Crystal record: ZrTa2Nb3N6 (Amm2)

The starting structure is that of NbN (P6_3/mmc), with 1/3 of the Nb replaced by Ta and 1/6 of the Nb replaced by Zr in one ordered arrangement.

Method
PBE: plane-wave DFT (Quantum ESPRESSO), gave the structure
PET-OMat-S: machine-learned potential, relaxed for itself

Computing times, on virtual CPUs of a shared server
Method | k-points | One run
PBE (Quantum ESPRESSO) | 11×6×11 | 4.2 min on 16 CPUs
LAK (VASP) | 11×6×11 | not given
PET-OMat-S | n/a | under 1 s on 1 CPU
One run is the wall time to compute the 12-atom cell from scratch, at fixed geometry with those k-points, plus any analysis of its bands, orbitals and charges, which differs between methods.

The density of states is a broadened average over interpolated bands, and can be 20% or more from the value at the Fermi level itself.

Structure
Orthorhombic, Amm2 (No. 38), with a = 5.568 Å, b = 3.010 Å, c = 15.646 Å
N 4c (0.251, 0, 0.9998), 4c (0.252, 0, 0.3367), 4c (0.259, 0, 0.6637)
Zr 2a (0, 0, 0.2216)
Nb 2b (1/2, 0, 0.4448), 2b (1/2, 0, 0.7786), 2a (0, 0, 0.5534)
Ta 2a (0, 0, 0.8912), 2b (1/2, 0, 0.1100)

Stability
At 0 K, PET-OMat-S finds no imaginary vibration in a supercell of 24 atoms.

Properties
Property | Method and value
Formation energy (eV/atom) | PBE gives −1.211, PET-OMat-S gives −1.200
Bulk modulus (GPa) | PET-OMat-S gives 314
Density of states within 0.4 eV of E_F (states/eV per atom) | PBE gives 0.28

Local-orbital PBEsol in the program SIESTA disagrees on the formation energy, giving −1.650 eV/atom.